Relaxed structures: Hf3Zr2C2N3

In Hf3Zr2C2N3, one Zr atom in 6 was replaced by Ti or Sn. All runs used one cell of 30 atoms, in which the atoms and the lattice relaxed.

Hf3Zr2C2N3 (C2/m), relaxed in r2SCAN:
{"group": "C2/m", "cell": {"a": 5.638, "b": 3.252, "c": 13.392, "beta": 98.05}, "sites": [["C", "4i", 0.201, 0, 0.6032], ["Hf", "2d", 0, 0.5, 0.5], ["Hf", "4i", 0.1008, 0, 0.3016], ["N", "2a", 0, 0, 0], ["N", "4i", 0.1001, 0.5, 0.8002], ["Zr", "4i", 0.1991, 0.5, 0.0973]]}

Hf3Zr2C2N3 (C2/m), relaxed in PBEsol:
{"group": "C2/m", "cell": {"a": 5.6, "b": 3.231, "c": 13.293, "beta": 98.04}, "sites": [["C", "4i", 0.2009, 0, 0.6028], ["Hf", "2d", 0, 0.5, 0.5], ["Hf", "4i", 0.1006, 0, 0.3008], ["N", "2a", 0, 0, 0], ["N", "4i", 0.1001, 0.5, 0.8004], ["Zr", "4i", 0.1992, 0.5, 0.0976]]}

Hf3Zr2C2N3 (C2/m), relaxed in r2SCAN+SOC:
{"group": "C2/m", "cell": {"a": 5.635, "b": 3.251, "c": 13.388, "beta": 98.05}, "sites": [["C", "4i", 0.201, 0, 0.6031], ["Hf", "2d", 0, 0.5, 0.5], ["Hf", "4i", 0.1009, 0, 0.3017], ["N", "2a", 0, 0, 0], ["N", "4i", 0.1, 0.5, 0.8001], ["Zr", "4i", 0.1991, 0.5, 0.0974]]}

Ti substituting for Zr in Hf3Zr2C2N3 (C2/m), 1 in 6, relaxed in r2SCAN:
30
Lattice="0.0015 -5.6141 0.0009 -4.8642 2.8084 -0.0018 1.6178 -0.9341 -13.1901" pbc="T T T"
N 0.027 -3.724 -13.148
N -1.654 -0.916 -13.148
N -3.247 1.841 -13.15
Ti -3.246 0.003 -11.953
Zr -1.624 -2.805 -11.896
Zr -0.003 0.002 -11.896
N 0.019 -1.882 -10.589
N -3.244 -1.844 -10.59
N -1.646 0.925 -10.59
Hf 0.01 -3.737 -9.243
Hf -1.631 -0.93 -9.243
Hf -3.243 1.861 -9.244
C -1.622 -2.806 -7.974
C -3.244 0.002 -7.975
C -0.002 0.001 -7.974
Hf -1.62 -4.676 -6.605
Hf -3.244 -1.871 -6.606
Hf -0.003 -1.87 -6.604
C -0.001 -3.742 -5.234
C -1.623 -0.934 -5.235
C -3.244 1.873 -5.236
Hf -0.002 -5.611 -3.967
Hf -1.625 -2.806 -3.968
Hf -3.244 0.002 -3.97
N -3.243 -1.87 -2.621
N 0 -1.871 -2.61
N -1.622 0.937 -2.621
Zr 0.001 -3.737 -1.253
Zr -1.616 -0.938 -1.253
Zr -3.248 1.869 -1.254

Ti substituting for Zr in Hf3Zr2C2N3 (C2/m), 1 in 6, relaxed in PBEsol:
30
Lattice="0.001 -5.5774 0.0013 -4.8317 2.7896 -0.0025 1.6054 -0.9269 -13.0929" pbc="T T T"
N -1.648 -0.907 -13.051
N -3.226 1.825 -13.052
N 0.028 -3.696 -13.05
Ti -3.226 0.003 -11.852
Zr -1.615 -2.786 -11.808
Zr -0.005 0.003 -11.808
N 0.024 -1.873 -10.517
N -3.224 -1.825 -10.518
N -1.641 0.916 -10.518
Hf 0.007 -3.712 -9.185
Hf -1.62 -0.924 -9.186
Hf -3.223 1.851 -9.187
C -1.613 -2.787 -7.912
C -3.224 0.002 -7.914
C -0.003 0.002 -7.912
Hf -1.611 -4.646 -6.557
Hf -3.223 -1.858 -6.558
Hf -0.003 -1.857 -6.556
C -0.002 -3.717 -5.2
C -1.613 -0.928 -5.201
C -3.223 1.861 -5.202
Hf -0.002 -5.574 -3.928
Hf -1.614 -2.787 -3.929
Hf -3.223 0.002 -3.931
N -3.222 -1.858 -2.599
N -0.001 -1.859 -2.588
N -1.612 0.931 -2.599
Zr 0 -3.713 -1.246
Zr -1.607 -0.931 -1.248
Zr -3.226 1.857 -1.249

Ti substituting for Zr in Hf3Zr2C2N3 (C2/m), 1 in 6, relaxed in r2SCAN+SOC:
30
Lattice="0.0015 -5.6115 0.0009 -4.862 2.8071 -0.0019 1.6169 -0.9335 -13.1858" pbc="T T T"
N 0.026 -3.722 -13.143
N -1.653 -0.916 -13.144
N -3.245 1.84 -13.145
Zr -1.623 -2.804 -11.892
Ti -3.244 0.003 -11.95
Zr -0.003 0.002 -11.892
N 0.019 -1.881 -10.584
N -3.243 -1.843 -10.585
N -1.645 0.925 -10.585
Hf 0.01 -3.735 -9.238
Hf -1.63 -0.929 -9.239
Hf -3.242 1.86 -9.24
C -1.622 -2.804 -7.971
C -3.243 0.002 -7.972
C -0.002 0.001 -7.971
Hf -1.619 -4.674 -6.603
Hf -3.242 -1.87 -6.604
Hf -0.003 -1.869 -6.602
C -0.001 -3.74 -5.233
C -1.622 -0.934 -5.234
C -3.243 1.872 -5.235
Hf -0.002 -5.608 -3.968
Hf -1.624 -2.804 -3.968
Hf -3.243 0.002 -3.971
N -3.241 -1.869 -2.622
N 0 -1.87 -2.61
N -1.622 0.936 -2.622
Zr 0.001 -3.735 -1.253
Zr -1.616 -0.937 -1.254
Zr -3.246 1.869 -1.255

Sn substituting for Zr in Hf3Zr2C2N3 (C2/m), 1 in 6, relaxed in r2SCAN:
30
Lattice="0.0002 -5.6534 -0.0002 -4.8962 2.8268 0.0003 1.6327 -0.9426 -13.304" pbc="T T T"
Zr -1.631 -2.826 -12.042
Zr 0 -0.001 -12.042
Sn -3.265 0 -11.909
N -1.63 -4.711 -10.644
N -3.263 -1.886 -10.644
N -0.001 -1.884 -10.643
Hf 0.002 -3.768 -9.259
Hf -1.634 -0.941 -9.259
Hf -3.264 1.882 -9.259
C -1.631 -2.826 -8.02
C -3.265 0.001 -8.02
C 0 -0.001 -8.02
Hf -1.631 -4.711 -6.64
Hf -3.264 -1.885 -6.64
Hf -0.001 -1.884 -6.645
C 0 -3.769 -5.282
C -1.631 -0.943 -5.281
C -3.264 1.885 -5.281
Hf -1.629 -2.825 -4.017
Hf -3.267 0.002 -4.019
Hf 0 -0.004 -4.017
N -1.631 -4.711 -2.663
N -3.264 -1.885 -2.663
N 0 -1.884 -2.683
Zr 0.002 -3.736 -1.335
Zr -1.604 -0.959 -1.334
Zr -3.291 1.866 -1.334
N -1.593 -2.805 -0.003
N -3.302 0.022 -0.002
N 0 -0.044 -0.003

Sn substituting for Zr in Hf3Zr2C2N3 (C2/m), 1 in 6, relaxed in PBEsol:
30
Lattice="-0.0001 -5.6194 0.0001 -4.8664 2.8096 -0.0003 1.6216 -0.9362 -13.2254" pbc="T T T"
Zr -1.622 -2.808 -11.96
Zr -0.001 -0.001 -11.96
Sn -3.246 0.001 -11.843
N -1.6 -4.671 -10.568
N -3.244 -1.898 -10.568
N -0.022 -1.86 -10.567
Hf 0.002 -3.744 -9.209
Hf -1.625 -0.935 -9.209
Hf -3.245 1.87 -9.21
C -1.622 -2.809 -7.963
C -3.245 0 -7.962
C -0.001 -0.001 -7.963
Hf -1.622 -4.682 -6.6
Hf -3.245 -1.874 -6.6
Hf -0.002 -1.872 -6.604
C 0 -3.746 -5.254
C -1.622 -0.937 -5.254
C -3.245 1.873 -5.255
Hf -1.62 -2.808 -3.986
Hf -3.248 0.002 -3.988
Hf 0 -0.003 -3.986
N -0.001 -1.873 -2.67
N -3.245 -1.873 -2.648
N -1.622 0.937 -2.648
Zr 0.002 -3.713 -1.335
Zr -1.593 -0.953 -1.335
Zr -3.272 1.855 -1.335
N -1.602 -2.798 -0.021
N -3.264 0.011 -0.022
N -0.001 -0.023 -0.021

Sn substituting for Zr in Hf3Zr2C2N3 (C2/m), 1 in 6, relaxed in r2SCAN+SOC:
30
Lattice="0.0002 -5.6503 -0.0002 -4.8936 2.8253 0.0004 1.6319 -0.9422 -13.2974" pbc="T T T"
Zr -1.63 -2.825 -12.036
Zr 0 -0.001 -12.036
Sn -3.263 0 -11.903
N -3.261 -1.881 -10.639
N 0.003 -1.885 -10.638
N -1.632 0.94 -10.639
Hf 0.002 -3.765 -9.253
Hf -1.633 -0.941 -9.253
Hf -3.263 1.881 -9.253
C -1.63 -2.825 -8.017
C -3.263 0.001 -8.015
C 0 -0.001 -8.017
Hf -1.63 -4.708 -6.637
Hf -3.262 -1.884 -6.637
Hf 0 -1.883 -6.641
C 0 -3.767 -5.28
C -1.631 -0.942 -5.279
C -3.262 1.884 -5.279
Hf -1.628 -2.824 -4.016
Hf -3.265 0.002 -4.018
Hf 0 -0.003 -4.016
N -1.63 -4.708 -2.663
N -3.262 -1.884 -2.663
N 0 -1.883 -2.682
Zr 0.002 -3.735 -1.334
Zr -1.603 -0.958 -1.333
Zr -3.289 1.866 -1.333
N -1.59 -2.802 0
N -3.303 0.023 0
N 0 -0.047 0
